Relaxed structures: F

In pure F, every F atom was replaced by Cl or Br. Each began in the structure of F, and the atoms and the lattice relaxed within its symmetry.

Cl (Fmmm), unstable to distortion according to a learned potential, relaxed in HSE06+D3 (VASP):
{"group": "Fmmm", "cell": {"a": 4.268, "b": 6.848, "c": 9.303}, "sites": [["Cl", "8i", 0, 0, 0.1057]]}

Cl (Fmmm), unstable to distortion according to a learned potential, relaxed in rev-vdW-DF2 (VASP):
{"group": "Fmmm", "cell": {"a": 3.893, "b": 6.481, "c": 8.976}, "sites": [["Cl", "8i", 0, 0, 0.1126]]}

Cl (Fmmm), unstable to distortion according to a learned potential, relaxed in r2SCAN+D3(BJ) (VASP):
{"group": "Fmmm", "cell": {"a": 3.921, "b": 6.531, "c": 9.025}, "sites": [["Cl", "8i", 0, 0, 0.1103]]}

Br (Fmmm), unstable to distortion according to a learned potential, relaxed in HSE06+D3 (VASP):
{"group": "Fmmm", "cell": {"a": 4.4, "b": 7.384, "c": 9.826}, "sites": [["Br", "8i", 0, 0, 0.1163]]}

Br (Fmmm), unstable to distortion according to a learned potential, relaxed in rev-vdW-DF2 (VASP) (doubtful: it relaxed to a cell whose proportions differ from the given one's by over 8%):
{"group": "Fmmm", "cell": {"a": 3.88, "b": 7.03, "c": 9.604}, "sites": [["Br", "8i", 0, 0, 0.1256]]}

Br (Fmmm), unstable to distortion according to a learned potential, relaxed in r2SCAN+D3(BJ) (VASP):
{"group": "Fmmm", "cell": {"a": 4.119, "b": 7.018, "c": 9.655}, "sites": [["Br", "8i", 0, 0, 0.1203]]}
